LaGaSeS (Pm)

LaGaSeS was modelled from LaAlSe2 (Pm) by replacing 50% of the Se by S in an ordered pattern, then replacing Al by Ga.

The geometry is from HSE06 (our DFT code, 420 eV cutoff) under symmetry constraints. Values from r2SCAN (our DFT code), the hybrid LC-ωPBE+SOC (our DFT code) and the machine-learned potential MACE-MPA-0 follow a separate relaxation.

Computing times, on virtual CPUs of a shared AMD EPYC server
Method | k-points | One run
HSE06 (our DFT code) | 8×7×6 | 2.2 min on 2 CPUs
r2SCAN (our DFT code) | 8×7×6 | 58 s on 1 CPU
r2SCAN+D3(BJ) (VASP) | 8×7×6 | not given
TM (VASP) | 8×7×6 | not given
LC-ωPBE+SOC (our DFT code) | 4×4×3 | 7.3 min on 4 CPUs
MACE-MPA-0 | n/a | under 1 s on 1 CPU
One run is the wall time to compute the 4-atom cell from scratch, at fixed geometry with those k-points, plus any analysis of its bands, orbitals and charges, which differs between methods. Semilocal runs correct the energies, forces and stresses of LC-ωPBE+SOC (our DFT code) for a coarse k-mesh, and a single run's time leaves them out.

The formation energy's elemental references include the S8 molecule. LC-ωPBE is a long-range-corrected hybrid that was made for molecules, and leaves out a solid's screening. LC-ωPBE typically makes a semiconductor's gap 4.5 eV too wide.

The crystal is monoclinic (Pm). Its primitive cell in extended XYZ format, in Å:
4
Lattice="4.1684 0 -0.0068 0 4.2183 0 -1.9148 0 5.4046" pbc="T T T"
Ga 1.559 2.109 3.161
S 0.127 0 3.13
Se 2.071 2.109 0.748
La -1.897 0 5.372

Property | Method and value
Band gap (eV) | HSE06 gives 1.08, r2SCAN gives 0.91, LC-ωPBE+SOC gives 5.30
Formation energy (eV/atom) | HSE06 gives −1.581, r2SCAN gives −1.631, MACE-MPA-0 gives −1.395
Volume per atom (Å³) | HSE06 gives 23.74, r2SCAN gives 23.95, LC-ωPBE+SOC gives 23.29, MACE-MPA-0 gives 24.21
Bulk modulus (GPa) | MACE-MPA-0 gives 51
Harmonic-mean electron mass (m_e) | r2SCAN gives 0.494
Harmonic-mean hole mass (m_e) | r2SCAN gives 0.44
Shear modulus (GPa) | MACE-MPA-0 gives 28
Debye temperature from elasticity (K) | MACE-MPA-0 gives 259
Highest TO phonon at Γ (cm⁻¹) | HSE06 gives 232, r2SCAN gives 230, MACE-MPA-0 gives 205

In HSE06 the gap is indirect.

At 0 K, HSE06 finds no imaginary vibration at the zone centre.